Relaxed structures: RbK2LaBr6

In RbK2LaBr6, one La atom in 4 was replaced by Y or Ba. All runs used one cell of 40 atoms, in which the atoms and the lattice relaxed.

RbK2LaBr6 (R3), relaxed in PBEsol:
{"group": "R3", "cell": {"a": 8.142, "c": 21.184}, "sites": [["Br", "9b", 0.0455, 0.3402, 0.1061], ["Br", "9b", 0.0604, 0.6727, 0.2651], ["K", "3a", 0, 0, 0.2044], ["K", "3a", 0, 0, 0.7151], ["La", "3a", 0, 0, 0.5099], ["Rb", "3a", 0, 0, 0.9985]]}

RbK2LaBr6 (R3), relaxed in r2SCAN+D3(BJ)-ATM:
{"group": "R3", "cell": {"a": 8.181, "c": 21.07}, "sites": [["Br", "9b", 0.0068, 0.3769, 0.2282], ["Br", "9b", 0.0099, 0.7269, 0.4004], ["K", "3a", 0, 0, 0.2837], ["K", "3a", 0, 0, 0.7965], ["La", "3a", 0, 0, 0.4899], ["Rb", "3a", 0, 0, 0.0024]]}

Y substituting for La in RbK2LaBr6 (R3), 1 in 4, relaxed in r2SCAN:
{"group": "R3", "cell": {"a": 16.366, "c": 21.34}, "sites": [["Br", "9b", 0.0012, 0.8145, 0.7736], ["Br", "9b", 0.005, 0.3139, 0.7719], ["Br", "9b", 0.0065, 0.6428, 0.6005], ["Br", "9b", 0.0194, 0.8657, 0.4396], ["Br", "9b", 0.0243, 0.1977, 0.9336], ["Br", "9b", 0.1398, 0.0088, 0.5918], ["Br", "9b", 0.1718, 0.4744, 0.932], ["Br", "9b", 0.1719, 0.151, 0.1066], ["K", "3a", 0, 0, 0.2026], ["K", "3a", 0, 0, 0.7109], ["K", "9b", 0.0058, 0.5012, 0.2041], ["K", "9b", 0.1682, 0.3371, 0.0502], ["La", "9b", 0.0016, 0.5018, 0.5113], ["Rb", "3a", 0, 0, 0.999], ["Rb", "9b", 0.0029, 0.5018, 0.9997], ["Y", "3a", 0, 0, 0.5101]]}

Y substituting for La in RbK2LaBr6 (R3), 1 in 4, relaxed in PBEsol:
{"group": "R3", "cell": {"a": 16.218, "c": 21.1}, "sites": [["Br", "9b", 0.0006, 0.8133, 0.7736], ["Br", "9b", 0.0042, 0.3127, 0.7719], ["Br", "9b", 0.0061, 0.6417, 0.6003], ["Br", "9b", 0.0201, 0.866, 0.4396], ["Br", "9b", 0.0252, 0.1981, 0.9335], ["Br", "9b", 0.1394, 0.0089, 0.5921], ["Br", "9b", 0.1712, 0.4733, 0.9319], ["Br", "9b", 0.1714, 0.1498, 0.1066], ["K", "3a", 0, 0, 0.2035], ["K", "3a", 0, 0, 0.7114], ["K", "9b", 0.0058, 0.5013, 0.2049], ["K", "9b", 0.1679, 0.3368, 0.0505], ["La", "9b", 0.0016, 0.5018, 0.5107], ["Rb", "3a", 0, 0, 0.9983], ["Rb", "9b", 0.003, 0.502, 0.9991], ["Y", "3a", 0, 0, 0.51]]}

Y substituting for La in RbK2LaBr6 (R3), 1 in 4, relaxed in r2SCAN+D3(BJ)-ATM:
{"group": "R3", "cell": {"a": 16.295, "c": 20.991}, "sites": [["Br", "9b", 0.0002, 0.8146, 0.7729], ["Br", "9b", 0.0048, 0.3132, 0.7708], ["Br", "9b", 0.0088, 0.6443, 0.6019], ["Br", "9b", 0.02, 0.8657, 0.4379], ["Br", "9b", 0.0231, 0.1982, 0.9351], ["Br", "9b", 0.1403, 0.009, 0.5918], ["Br", "9b", 0.1716, 0.1511, 0.106], ["Br", "9b", 0.1735, 0.4753, 0.9332], ["K", "3a", 0, 0, 0.2026], ["K", "3a", 0, 0, 0.7116], ["K", "9b", 0.0061, 0.5011, 0.2041], ["K", "9b", 0.168, 0.3372, 0.0522], ["La", "9b", 0.002, 0.5023, 0.5113], ["Rb", "3a", 0, 0, 0.9977], ["Rb", "9b", 0.0033, 0.5023, 0.9982], ["Y", "3a", 0, 0, 0.5091]]}

Ba substituting for La in RbK2LaBr6 (R3), 1 in 4, spin-polarized, relaxed in r2SCAN:
{"group": "R3", "cell": {"a": 16.504, "c": 21.534}, "sites": [["Ba", "3a", 0, 0, 0.4962], ["Br", "9b", 0.0009, 0.6369, 0.5972], ["Br", "9b", 0.0016, 0.3151, 0.7739], ["Br", "9b", 0.0083, 0.818, 0.7737], ["Br", "9b", 0.0176, 0.1429, 0.6063], ["Br", "9b", 0.0184, 0.8344, 0.4372], ["Br", "9b", 0.0259, 0.1953, 0.9306], ["Br", "9b", 0.1665, 0.4734, 0.9323], ["Br", "9b", 0.1696, 0.1437, 0.1058], ["K", "3a", 0, 0, 0.2049], ["K", "3a", 0, 0, 0.7219], ["K", "9b", 0.0058, 0.5029, 0.7133], ["K", "9b", 0.1654, 0.8287, 0.5367], ["La", "9b", 0.1652, 0.3353, 0.8438], ["Rb", "3a", 0, 0, 0.9984], ["Rb", "9b", 0.1702, 0.8287, 0.3311]]}

Ba substituting for La in RbK2LaBr6 (R3), 1 in 4, spin-polarized, relaxed in PBEsol:
{"group": "R3", "cell": {"a": 16.341, "c": 21.288}, "sites": [["Ba", "3a", 0, 0, 0.495], ["Br", "9b", 0.0012, 0.3147, 0.7741], ["Br", "9b", 0.0078, 0.8163, 0.7737], ["Br", "9b", 0.0168, 0.1395, 0.6065], ["Br", "9b", 0.0207, 0.8361, 0.4369], ["Br", "9b", 0.0271, 0.1961, 0.9305], ["Br", "9b", 0.0307, 0.6969, 0.9301], ["Br", "9b", 0.1662, 0.4727, 0.9323], ["Br", "9b", 0.1687, 0.1421, 0.1054], ["K", "3a", 0, 0, 0.2055], ["K", "3a", 0, 0, 0.7241], ["K", "9b", 0.005, 0.5034, 0.7137], ["K", "9b", 0.1652, 0.829, 0.5378], ["La", "9b", 0.1655, 0.3358, 0.8434], ["Rb", "3a", 0, 0, 0.9975], ["Rb", "9b", 0.1709, 0.3419, 0.3306]]}

Ba substituting for La in RbK2LaBr6 (R3), 1 in 4, spin-polarized, relaxed in r2SCAN+D3(BJ)-ATM:
{"group": "R3", "cell": {"a": 16.465, "c": 21.068}, "sites": [["Ba", "3a", 0, 0, 0.4987], ["Br", "9b", 0.0014, 0.3154, 0.7727], ["Br", "9b", 0.0025, 0.638, 0.598], ["Br", "9b", 0.0078, 0.8173, 0.7719], ["Br", "9b", 0.0182, 0.8345, 0.4372], ["Br", "9b", 0.0207, 0.1472, 0.6083], ["Br", "9b", 0.0258, 0.1954, 0.9311], ["Br", "9b", 0.1683, 0.4741, 0.9335], ["Br", "9b", 0.1686, 0.1438, 0.1047], ["K", "3a", 0, 0, 0.2055], ["K", "3a", 0, 0, 0.7222], ["K", "9b", 0.0057, 0.5028, 0.7151], ["K", "9b", 0.1665, 0.8291, 0.5369], ["La", "9b", 0.1655, 0.3355, 0.8429], ["Rb", "3a", 0, 0, 0.9967], ["Rb", "9b", 0.1705, 0.8295, 0.3289]]}
